Relaxed structures: FeTi2Si2

Biaxial strain was applied to FeTi2Si2 in the (100) plane. Positive strain is tensile. Indices refer to the conventional cell of the ordered crystal (P4/mbm). The atoms and the rest of the lattice relaxed, so that the only stress is the imposed one.

FeTi2Si2 (P4/mbm), spin-polarized, relaxed in PBEsol (GPAW):
{"group": "P4/mbm", "cell": {"a": 5.997, "c": 3.781}, "sites": [["Fe", "2b", 0, 0, 0.5], ["Si", "4h", 0.1405, 0.3595, 0.5], ["Ti", "4g", 0.1666, 0.6666, 0]]}

FeTi2Si2 (P4/mbm), +0.5% biaxial strain in the (100) plane, spin-polarized, relaxed in PBEsol (GPAW):
{"group": "Pbam", "cell": {"a": 5.971, "b": 6.027, "c": 3.8}, "sites": [["Fe", "2b", 0, 0, 0.5], ["Si", "4h", 0.1399, 0.3588, 0.5], ["Ti", "4g", 0.1689, 0.6645, 0]]}

FeTi2Si2 (P4/mbm), +0.5% biaxial strain in the (100) plane, spin-polarized, relaxed in r2SCAN (VASP) (doubtful):
{"group": "Pbam", "cell": {"a": 6.142, "b": 6.204, "c": 3.697}, "sites": [["Fe", "2b", 0, 0, 0.5], ["Si", "4h", 0.1333, 0.3651, 0.5], ["Ti", "4g", 0.174, 0.668, 0]]}

FeTi2Si2 (P4/mbm), +1% biaxial strain in the (100) plane, spin-polarized, relaxed in PBEsol (GPAW):
{"group": "Pbam", "cell": {"a": 5.943, "b": 6.057, "c": 3.819}, "sites": [["Fe", "2b", 0, 0, 0.5], ["Si", "4h", 0.1394, 0.3579, 0.5], ["Ti", "4g", 0.1714, 0.6622, 0]]}

FeTi2Si2 (P4/mbm), +1% biaxial strain in the (100) plane, spin-polarized, relaxed in r2SCAN (VASP) (doubtful):
{"group": "Pbam", "cell": {"a": 6.116, "b": 6.234, "c": 3.716}, "sites": [["Fe", "2b", 0, 0, 0.5], ["Si", "4h", 0.1328, 0.3644, 0.5], ["Ti", "4g", 0.1763, 0.6657, 0]]}

FeTi2Si2 (P4/mbm), +1.5% biaxial strain in the (100) plane, spin-polarized, relaxed in PBEsol (GPAW):
{"group": "Pbam", "cell": {"a": 5.913, "b": 6.087, "c": 3.838}, "sites": [["Fe", "2b", 0, 0, 0.5], ["Si", "4h", 0.1387, 0.357, 0.5], ["Ti", "4g", 0.1744, 0.6595, 0]]}

FeTi2Si2 (P4/mbm), +1.5% biaxial strain in the (100) plane, spin-polarized, relaxed in r2SCAN (VASP) (doubtful):
{"group": "Pbam", "cell": {"a": 6.092, "b": 6.265, "c": 3.734}, "sites": [["Fe", "2b", 0, 0, 0.5], ["Si", "4h", 0.1324, 0.3638, 0.5], ["Ti", "4g", 0.1781, 0.6638, 0]]}

FeTi2Si2 (P4/mbm), +1.5% biaxial strain in the (100) plane, other dimensions held, spin-polarized, relaxed in PBEsol (GPAW):
{"group": "Pbam", "cell": {"a": 5.997, "b": 6.087, "c": 3.838}, "sites": [["Fe", "2b", 0, 0, 0.5], ["Si", "4h", 0.1397, 0.3583, 0.5], ["Ti", "4g", 0.17, 0.663, 0]]}

FeTi2Si2 (P4/mbm), +1.5% biaxial strain in the (100) plane, other dimensions held, spin-polarized, relaxed in r2SCAN (VASP) (doubtful):
{"group": "Pbam", "cell": {"a": 6.173, "b": 6.265, "c": 3.734}, "sites": [["Fe", "2b", 0, 0, 0.5], ["Si", "4h", 0.1328, 0.3649, 0.5], ["Ti", "4g", 0.1754, 0.6668, 0]]}
